Relaxed structures: TaNb5P6

In TaNb5P6, one P atom in 18 (site 1 of 4) was replaced by Si, Se or Sb. All runs used one cell of 36 atoms, in which the atoms and the lattice relaxed.

TaNb5P6 (C2), relaxed in r2SCAN:
{"group": "C2", "cell": {"a": 4.72, "b": 11.445, "c": 7.458, "beta": 108.34}, "sites": [["Nb", "2a", 0, 0.1664, 0], ["Nb", "4c", 0.1675, 0.4162, 0.8332], ["Nb", "4c", 0.1677, 0.6666, 0.3336], ["P", "2a", 0, 0.7492, 0], ["P", "2b", 0, 0.4994, 0.5], ["P", "4c", 0.1669, 0.9993, 0.833], ["P", "4c", 0.1676, 0.25, 0.3334], ["Ta", "2b", 0, 0.9166, 0.5]]}

TaNb5P6 (C2), relaxed in PBEsol:
{"group": "C2", "cell": {"a": 4.694, "b": 11.288, "c": 7.42, "beta": 108.38}, "sites": [["Nb", "2a", 0, 0.1667, 0], ["Nb", "4c", 0.1675, 0.6668, 0.3335], ["Nb", "4c", 0.1676, 0.4166, 0.8332], ["P", "2a", 0, 0.7489, 0], ["P", "2b", 0, 0.4993, 0.5], ["P", "4c", 0.1673, 0.2494, 0.3333], ["P", "4c", 0.1673, 0.9991, 0.8334], ["Ta", "2b", 0, 0.917, 0.5]]}

TaNb5P6 (C2), relaxed in r2SCAN+rVV10:
{"group": "C2", "cell": {"a": 4.711, "b": 11.417, "c": 7.444, "beta": 108.32}, "sites": [["Nb", "2a", 0, 0.1665, 0], ["Nb", "4c", 0.1675, 0.4162, 0.8332], ["Nb", "4c", 0.1677, 0.6667, 0.3336], ["P", "2a", 0, 0.7492, 0], ["P", "2b", 0, 0.4993, 0.5], ["P", "4c", 0.1669, 0.9992, 0.833], ["P", "4c", 0.1676, 0.2499, 0.3334], ["Ta", "2b", 0, 0.9167, 0.5]]}

TaNb5P6 (C2), relaxed in r2SCANh:
{"group": "C2", "cell": {"a": 4.707, "b": 11.406, "c": 7.439, "beta": 108.36}, "sites": [["Nb", "2a", 0, 0.1664, 0], ["Nb", "4c", 0.1675, 0.6666, 0.3335], ["Nb", "4c", 0.1676, 0.4163, 0.8332], ["P", "2a", 0, 0.7492, 0], ["P", "2b", 0, 0.4994, 0.5], ["P", "4c", 0.1671, 0.9993, 0.8332], ["P", "4c", 0.1674, 0.2498, 0.3334], ["Ta", "2b", 0, 0.9168, 0.5]]}

TaNb5P6 (C2), relaxed in HSE06:
{"group": "C2", "cell": {"a": 4.696, "b": 11.348, "c": 7.421, "beta": 108.35}, "sites": [["Nb", "2a", 0, 0.1666, 0], ["Nb", "4c", 0.1673, 0.6667, 0.3334], ["Nb", "4c", 0.1677, 0.4164, 0.8332], ["P", "2a", 0, 0.7491, 0], ["P", "2b", 0, 0.4996, 0.5], ["P", "4c", 0.167, 0.2495, 0.3333], ["P", "4c", 0.1675, 0.9993, 0.8336], ["Ta", "2b", 0, 0.9168, 0.5]]}

Si substituting for P (site 1 of 4) in TaNb5P6 (C2), 1 in 18, relaxed in r2SCAN:
36
Lattice="0.0157 -5.7249 7.0912 0.0146 5.7235 7.0901 -7.0912 5.7248 -0.0157" pbc="T T T"
Nb -5.912 4.764 1.17
Nb -2.359 1.909 2.355
P -4.729 2.858 2.366
Ta -1.186 -0.934 3.53
Ta -3.54 4.769 3.538
P -5.906 5.706 3.536
Si 0.008 -2.867 4.73
Nb -4.693 1.901 4.72
Nb 0.005 1.903 4.725
P -2.348 2.862 4.719
Nb -3.527 -0.961 5.9
P -5.895 0.005 5.893
P -1.163 -0.021 5.899
Nb -5.881 4.785 5.906
Nb -1.161 4.767 5.901
P -3.524 5.713 5.904
P -2.336 -2.876 7.074
Nb -7.07 1.899 7.104
Nb -2.349 1.906 7.085
P -4.715 2.852 7.078
Nb -4.708 7.632 7.084
P -7.074 8.577 7.065
Nb -1.168 -0.961 8.27
P -3.53 -0.011 8.267
Nb -3.532 4.759 8.265
P -5.888 5.713 8.268
P -1.172 5.712 8.265
Nb -4.704 1.909 9.445
Nb 0.019 1.902 9.428
P -7.069 2.863 9.449
P -2.337 2.86 9.451
P -1.158 0.007 10.634
Ta -5.891 4.773 10.627
P -3.53 5.714 10.622
Nb -2.371 1.902 11.806
P -4.716 2.862 11.809

Si substituting for P (site 1 of 4) in TaNb5P6 (C2), 1 in 18, relaxed in PBEsol:
36
Lattice="0.0258 -5.6459 7.053 0.0249 5.6446 7.0519 -7.053 5.6458 -0.0259" pbc="T T T"
Nb -5.879 4.703 1.157
Nb -2.344 1.887 2.338
P -4.703 2.814 2.346
Ta -1.179 -0.919 3.505
Ta -3.517 4.707 3.514
P -5.871 5.623 3.511
Si 0.016 -2.835 4.705
Nb -4.653 1.879 4.688
Nb 0.013 1.878 4.7
P -2.324 2.819 4.689
Nb -3.498 -0.943 5.863
P -5.854 0.005 5.856
P -1.146 -0.026 5.866
Nb -5.835 4.722 5.87
Nb -1.146 4.706 5.868
P -3.496 5.631 5.871
P -2.312 -2.838 7.032
Nb -2.326 1.884 7.043
P -4.679 2.809 7.033
Nb -4.673 7.53 7.039
P -7.024 8.458 7.014
Nb -7.023 1.876 7.062
Nb -1.15 -0.943 8.222
P -3.499 -0.014 8.215
Nb -3.502 4.694 8.216
P -5.843 5.631 8.213
P -1.156 5.63 8.216
P 0.033 -2.826 9.416
Nb -4.666 1.886 9.387
Nb 0.032 1.879 9.37
P -2.313 2.814 9.396
P -1.137 0.008 10.575
Ta -5.843 4.711 10.561
P -3.495 5.633 10.558
Nb -2.347 1.879 11.74
P -4.675 2.819 11.74

Si substituting for P (site 1 of 4) in TaNb5P6 (C2), 1 in 18, relaxed in HSE06:
36
Lattice="0.0169 -5.6622 7.0617 0.0165 5.6613 7.0609 -7.0617 5.662 -0.0171" pbc="T T T"
Nb -5.888 4.714 1.165
Nb -2.35 1.889 2.344
P -4.712 2.823 2.354
Ta -1.181 -0.923 3.515
Ta -3.524 4.719 3.522
P -5.882 5.645 3.521
Si 0.011 -2.844 4.711
Nb -4.669 1.882 4.7
Nb 0.008 1.884 4.707
P -2.335 2.827 4.7
Nb -3.511 -0.949 5.875
P -5.868 0.006 5.872
P -1.155 -0.021 5.878
Nb -5.854 4.734 5.881
Nb -1.154 4.718 5.876
P -3.508 5.651 5.883
P -2.325 -2.845 7.044
P -4.694 2.82 7.047
P -7.043 8.483 7.034
Nb -7.04 1.879 7.076
Nb -2.337 1.887 7.055
Nb -4.687 7.549 7.054
Nb -1.162 -0.949 8.235
P -3.514 -0.01 8.228
Nb -3.516 4.707 8.231
P -1.167 5.65 8.228
P -5.862 5.651 8.228
P 0.022 -2.835 9.425
Nb -4.683 1.889 9.404
Nb 0.021 1.882 9.385
P -2.328 2.824 9.411
P -1.151 0.01 10.59
Ta -5.864 4.723 10.582
P -3.511 5.653 10.577
Nb -2.36 1.882 11.758
P -4.692 2.827 11.76

Se substituting for P (site 1 of 4) in TaNb5P6 (C2), 1 in 18, relaxed in r2SCAN:
36
Lattice="0.0067 -5.7512 7.0833 0.0065 5.7505 7.0827 -7.0832 5.751 -0.0069" pbc="T T T"
Nb -5.905 4.785 1.182
Nb -2.354 1.914 2.362
P -4.714 2.866 2.356
Ta -1.2 -0.924 3.518
Ta -3.545 4.791 3.537
P -5.904 5.756 3.541
Se -0.001 -2.885 4.721
Nb -4.676 1.898 4.72
Nb 0 1.923 4.72
P -2.353 2.882 4.716
Nb -3.525 -0.966 5.899
P -5.885 -0.012 5.904
P -1.168 0.004 5.894
Nb -5.871 4.817 5.918
Nb -1.167 4.793 5.897
P -3.532 5.739 5.898
P -2.356 -2.895 7.082
Nb -7.071 1.895 7.123
Nb -2.353 1.915 7.08
P -4.713 2.867 7.081
Nb -4.717 7.662 7.077
P -7.074 8.624 7.068
Nb -1.178 -0.966 8.257
P -3.536 -0.008 8.263
Nb -3.539 4.787 8.26
P -5.896 5.738 8.262
P -1.177 5.74 8.262
Nb -4.71 1.916 9.442
Nb 0.009 1.896 9.4
P -7.072 2.881 9.446
P -2.349 2.877 9.441
P -1.18 -0.012 10.613
Ta -5.896 4.797 10.622
P -3.535 5.74 10.619
Nb -2.4 1.896 11.796
P -4.724 2.881 11.802

Se substituting for P (site 1 of 4) in TaNb5P6 (C2), 1 in 18, relaxed in PBEsol:
36
Lattice="0.0076 -5.6839 7.0385 0.0074 5.6834 7.038 -7.0384 5.6838 -0.0078" pbc="T T T"
Nb -5.868 4.732 1.175
Nb -2.339 1.893 2.346
P -4.684 2.828 2.339
Ta -1.189 -0.914 3.498
Ta -3.523 4.736 3.515
P -5.866 5.689 3.517
Se 0.001 -2.857 4.692
Nb -4.648 1.879 4.691
Nb 0.001 1.903 4.691
P -2.335 2.844 4.688
Nb -3.501 -0.953 5.861
P -5.845 -0.014 5.87
P -1.16 0.003 5.86
Nb -1.159 4.74 5.859
Nb -5.836 4.76 5.876
P -3.509 5.669 5.863
P -2.341 -2.863 7.038
Nb -2.337 1.895 7.035
P -4.682 2.832 7.036
Nb -4.686 7.574 7.031
P -7.028 8.522 7.022
Nb -7.025 1.876 7.073
Nb -1.169 -0.953 8.204
P -3.513 -0.009 8.208
Nb -3.515 4.734 8.208
P -5.857 5.669 8.207
P -1.169 5.67 8.207
Nb 0.009 1.878 9.343
Nb -4.679 1.897 9.382
P -7.028 2.844 9.385
P -2.334 2.839 9.38
P -1.173 -0.013 10.544
Ta -5.858 4.745 10.555
P -3.511 5.672 10.551
Nb -2.379 1.877 11.721
P -4.691 2.844 11.728

Se substituting for P (site 1 of 4) in TaNb5P6 (C2), 1 in 18, relaxed in HSE06:
36
Lattice="0.0069 -5.6797 7.058 0.0067 5.6791 7.0575 -7.0579 5.6795 -0.007" pbc="T T T"
Nb -5.885 4.729 1.177
P -4.699 2.824 2.346
Nb -2.346 1.893 2.352
Ta -1.193 -0.914 3.507
Ta -3.532 4.733 3.525
P -5.882 5.685 3.527
Se 0.002 -2.855 4.705
Nb -4.662 1.877 4.706
Nb 0.001 1.901 4.705
P -2.342 2.841 4.701
Nb -3.512 -0.951 5.877
P -5.863 -0.014 5.887
P -1.164 0.003 5.878
Nb -1.163 4.736 5.876
Nb -5.852 4.757 5.894
P -3.518 5.667 5.881
P -7.049 8.515 7.042
P -2.347 -2.861 7.057
Nb -7.045 1.875 7.093
Nb -2.344 1.893 7.054
P -4.695 2.83 7.056
Nb -4.7 7.57 7.051
Nb -1.173 -0.952 8.228
P -3.524 -0.01 8.229
Nb -3.526 4.731 8.231
P -5.875 5.666 8.229
P -1.174 5.667 8.228
P 0.009 -2.839 9.418
Nb -4.694 1.894 9.408
Nb 0.007 1.876 9.369
P -2.344 2.837 9.406
P -1.176 -0.012 10.575
Ta -5.875 4.74 10.584
P -3.522 5.67 10.58
Nb -2.386 1.876 11.754
P -4.704 2.84 11.761

Sb substituting for P (site 1 of 4) in TaNb5P6 (C2), 1 in 18, relaxed in r2SCAN:
36
Lattice="0.0236 -5.7518 7.1271 0.0205 5.75 7.1257 -7.1281 5.7528 -0.0228" pbc="T T T"
Nb -5.939 4.783 1.18
Nb -2.367 1.917 2.367
P -4.748 2.854 2.371
Ta -1.23 -0.874 3.507
Ta -3.566 4.788 3.549
P -5.937 5.754 3.552
Nb 0.009 1.921 4.748
P -2.334 2.892 4.735
Sb 0.011 -2.903 4.754
Nb -4.623 1.878 4.753
Nb -3.53 -0.969 5.93
P -5.897 0.002 5.937
P -1.159 0 5.924
Nb -1.153 4.8 5.921
P -3.527 5.73 5.937
Nb -5.865 4.866 5.971
P -2.343 -2.909 7.11
Nb -2.352 1.918 7.116
P -4.722 2.869 7.118
Nb -4.729 7.666 7.113
P -7.099 8.634 7.07
Nb -7.085 1.875 7.224
Nb -1.17 -0.97 8.3
P -3.539 -0.013 8.306
Nb -3.544 4.782 8.303
P -5.903 5.73 8.314
P -1.178 5.729 8.294
Nb 0.015 1.876 9.385
P 0.028 -2.86 9.535
Nb -4.721 1.92 9.491
P -2.348 2.879 9.488
P -1.174 0.002 10.665
Ta -5.922 4.806 10.685
P -3.55 5.731 10.665
Nb -2.464 1.875 11.848
P -4.751 2.891 11.868

Sb substituting for P (site 1 of 4) in TaNb5P6 (C2), 1 in 18, relaxed in PBEsol:
36
Lattice="0.0216 -5.6692 7.0891 0.0197 5.6676 7.0879 -7.0896 5.6696 -0.0213" pbc="T T T"
Nb -5.907 4.716 1.177
Nb -2.356 1.894 2.354
P -4.727 2.807 2.36
Ta -1.224 -0.864 3.488
Ta -3.548 4.721 3.531
P -5.908 5.667 3.537
Sb 0.011 -2.875 4.729
Nb -4.595 1.857 4.732
Nb 0.009 1.898 4.724
P -2.317 2.848 4.71
Nb -3.51 -0.954 5.899
P -5.864 0 5.912
P -1.152 -0.005 5.893
Nb -1.145 4.737 5.887
Nb -5.835 4.794 5.94
P -3.508 5.643 5.91
P -7.061 8.509 7.032
P -2.33 -2.87 7.071
Nb -2.338 1.896 7.076
P -4.698 2.824 7.082
Nb -4.703 7.561 7.077
Nb -7.046 1.853 7.19
P -1.175 5.643 8.247
Nb -1.165 -0.954 8.255
P -3.522 -0.014 8.26
Nb -3.526 4.714 8.26
P -5.872 5.643 8.269
Nb 0.01 1.855 9.331
Nb -4.7 1.898 9.443
P -2.339 2.831 9.437
P 0.023 -2.821 9.487
P -1.173 0.002 10.606
Ta -5.893 4.742 10.631
P -3.533 5.646 10.607
Nb -2.454 1.854 11.784
P -4.73 2.847 11.808

Sb substituting for P (site 1 of 4) in TaNb5P6 (C2), 1 in 18, relaxed in r2SCAN+rVV10:
36
Lattice="0.0231 -5.7338 7.1154 0.0203 5.7321 7.114 -7.1164 5.7348 -0.0224" pbc="T T T"
Nb -5.929 4.768 1.179
Nb -2.363 1.911 2.363
P -4.741 2.844 2.367
Ta -1.228 -0.872 3.502
Ta -3.56 4.774 3.544
P -5.927 5.734 3.547
Sb 0.011 -2.896 4.747
Nb -4.616 1.873 4.745
Nb 0.009 1.915 4.74
P -2.33 2.883 4.727
Nb -3.524 -0.966 5.92
P -5.888 0.002 5.928
P -1.158 -0.001 5.914
Nb -1.151 4.786 5.911
P -3.521 5.711 5.928
Nb -5.856 4.85 5.961
P -2.339 -2.9 7.098
Nb -2.348 1.912 7.104
P -4.715 2.86 7.107
Nb -4.721 7.642 7.101
P -7.087 8.606 7.059
Nb -7.074 1.87 7.212
Nb -1.168 -0.967 8.287
P -3.533 -0.013 8.293
Nb -3.539 4.768 8.29
P -5.893 5.712 8.301
P -1.177 5.711 8.281
Nb 0.014 1.871 9.37
P 0.027 -2.851 9.52
Nb -4.714 1.914 9.476
P -2.345 2.87 9.473
P -1.173 0.003 10.648
P -3.544 5.713 10.647
Ta -5.912 4.793 10.668
Nb -2.46 1.87 11.829
P -4.744 2.882 11.849

Sb substituting for P (site 1 of 4) in TaNb5P6 (C2), 1 in 18, relaxed in r2SCANh:
36
Lattice="0.025 -5.7257 7.1101 0.0241 5.7237 7.1085 -7.11 5.7253 -0.0254" pbc="T T T"
Nb -5.924 4.761 1.175
Nb -2.36 1.91 2.36
P -4.735 2.84 2.362
Ta -1.225 -0.873 3.498
Ta -3.554 4.766 3.539
P -5.92 5.727 3.541
Sb 0.013 -2.891 4.743
Nb -4.612 1.872 4.739
Nb 0.012 1.913 4.738
P -2.326 2.876 4.722
Nb -3.519 -0.965 5.913
P -5.881 -0.001 5.922
P -1.155 0 5.911
Nb -1.148 4.777 5.907
P -3.517 5.701 5.923
Nb -5.848 4.84 5.954
P -2.337 -2.895 7.094
Nb -2.343 1.913 7.098
P -4.709 2.853 7.099
Nb -4.713 7.632 7.094
P -7.078 8.592 7.052
Nb -7.067 1.868 7.201
Nb -1.163 -0.966 8.28
P -3.528 -0.014 8.284
Nb -3.531 4.757 8.282
P -5.885 5.701 8.29
P -1.172 5.702 8.274
Nb 0.02 1.87 9.365
P 0.029 -2.85 9.512
Nb -4.706 1.914 9.466
P -2.339 2.862 9.466
P -1.167 0.001 10.639
P -3.535 5.703 10.637
Ta -5.901 4.782 10.655
Nb -2.449 1.869 11.822
P -4.734 2.874 11.839

Sb substituting for P (site 1 of 4) in TaNb5P6 (C2), 1 in 18, relaxed in HSE06:
36
Lattice="0.0262 -5.6953 7.0933 0.0257 5.6935 7.0919 -7.0932 5.6947 -0.0266" pbc="T T T"
Nb -5.91 4.736 1.172
Nb -2.355 1.9 2.353
P -4.726 2.821 2.355
Ta -1.221 -0.869 3.49
Ta -3.546 4.741 3.531
P -5.906 5.698 3.532
Sb 0.015 -2.88 4.732
Nb -4.599 1.863 4.729
Nb 0.013 1.904 4.728
P -2.317 2.859 4.712
Nb -3.508 -0.959 5.898
P -5.864 0 5.911
P -1.149 0 5.899
Nb -5.833 4.814 5.938
Nb -1.143 4.755 5.892
P -3.507 5.671 5.912
P -7.059 8.547 7.033
P -2.329 -2.881 7.076
Nb -2.335 1.904 7.081
P -4.697 2.838 7.081
Nb -4.7 7.592 7.077
Nb -7.048 1.859 7.184
Nb -1.159 -0.96 8.259
P -3.519 -0.014 8.261
Nb -3.522 4.733 8.262
P -5.87 5.671 8.266
P -1.169 5.671 8.251
Nb 0.021 1.862 9.342
Nb -4.694 1.905 9.442
P -2.333 2.844 9.442
P 0.029 -2.837 9.489
P -1.164 0.003 10.613
Ta -5.885 4.76 10.63
P -3.525 5.674 10.611
Nb -2.441 1.861 11.794
P -4.72 2.857 11.811
